MnZnCl2Br2 (C2/m)

MnZnCl2Br2 was derived from MnNiCl2Br2 (C2/m; itself made from NiBr2 by substitution) by replacing Ni by Zn.

We optimised the atoms and lattice with plane-wave rVV10 in our DFT code, keeping the symmetry. We then ran the hybrid r2SCAN0 (our DFT code) and all-electron LDA (VWN)+U (FLEUR; U = 4 eV on Mn 3d (fully localised limit, J = 0), U = 6 eV on Ni 3d (fully localised limit, J = 0)) on the result.

Computing times, on virtual CPUs of a shared Intel Xeon (Granite Rapids) server
Method | k-points | One run
rVV10 (our DFT code) | 7×7×4 | 2.9 min on 2 CPUs
LDA (VWN)+U (FLEUR) | 7×7×4 | not given
r2SCAN (Quantum ESPRESSO) | 7×7×4 | not given
r2SCAN0 (our DFT code) | 4×4×2 | 3.8 min on 8 CPUs
One run is the wall time to compute the 6-atom cell from scratch, at fixed geometry with those k-points, plus any analysis of its bands, orbitals and charges, which differs between methods.

The formation energy's elemental references include the Br2 molecule and antiferromagnetic fcc Mn. Bulk MnZnCl2Br2 was computed with parallel spins. At its relaxed geometry under rVV10, the lower of two antiparallel starts ends within 15 meV per magnetic atom, so the true order is left open. The geometry comes from the rVV10 functional, which tends to make lattice constants too large, by up to about 3%.

Band gap (eV): rVV10 gives 1.42, r2SCAN0 gives 4.99, LDA (VWN)+U gives 2.39
Formation energy (eV/atom): rVV10 gives −1.130
Spin moment per atom (μB): rVV10 gives 0.83, r2SCAN0 gives 0.83, LDA (VWN)+U gives 0.83
Volume per atom (Å³): rVV10 gives 24.55

In rVV10 the valence edge is mainly Br p and Mn d; the conduction edge is mainly Mn d. Local-orbital LDA in the program SIESTA disagrees on the volume per atom, giving 21.50 Å³. Local-orbital LDA in the program CP2K has no result, as it didn't converge within the allowed steps.

At 0 K, rVV10 finds no imaginary vibration at the zone centre.

The crystal is monoclinic (C2/m). Its primitive cell in extended XYZ format, in Å:
6
Lattice="6.15 -1.8831 -0.036 6.15 1.8831 -0.036 -0.9926 0 6.3646" pbc="T T T"
Cl 4.64 0 0.822
Cl 6.667 0 5.471
Mn 5.654 0 3.146
Zn 0 0 0
Br 1.216 0 2.292
Br 10.092 0 4.001